Relaxed structures: AlSb

In AlSb, every Sb atom was replaced by P or As. Each began in the structure of AlSb, and the atoms and the lattice relaxed within its symmetry.

AlSb (R-3m), unstable to distortion according to a learned potential, relaxed in PBE (VASP):
{"group": "R-3m", "cell": {"a": 3.272, "c": 15.046}, "sites": [["Al", "3b", 0, 0, 0.5], ["Sb", "3a", 0, 0, 0]]}

AlSb (R-3m), unstable to distortion according to a learned potential, relaxed in PBEsol (Quantum ESPRESSO):
{"group": "R-3m", "cell": {"a": 3.224, "c": 14.91}, "sites": [["Al", "3b", 0, 0, 0.5], ["Sb", "3a", 0, 0, 0]]}

AlSb (R-3m), unstable to distortion according to a learned potential, relaxed in revTPSS (VASP):
{"group": "R-3m", "cell": {"a": 3.159, "c": 15.304}, "sites": [["Al", "3b", 0, 0, 0.5], ["Sb", "3a", 0, 0, 0]]}

AlAs (R-3m), held on the lattice of AlSb, relaxed in PBE (VASP):
{"group": "R-3m", "cell": {"a": 3.272, "c": 15.046}, "sites": [["Al", "3b", 0, 0, 0.5], ["As", "3a", 0, 0, 0]]}

AlAs (R-3m), held on the lattice of AlSb, relaxed in PBEsol (Quantum ESPRESSO):
{"group": "R-3m", "cell": {"a": 3.224, "c": 14.911}, "sites": [["Al", "3b", 0, 0, 0.5], ["As", "3a", 0, 0, 0]]}

AlAs (R-3m), held on the lattice of AlSb, relaxed in revTPSS (VASP):
{"group": "R-3m", "cell": {"a": 3.159, "c": 15.306}, "sites": [["Al", "3b", 0, 0, 0.5], ["As", "3a", 0, 0, 0]]}
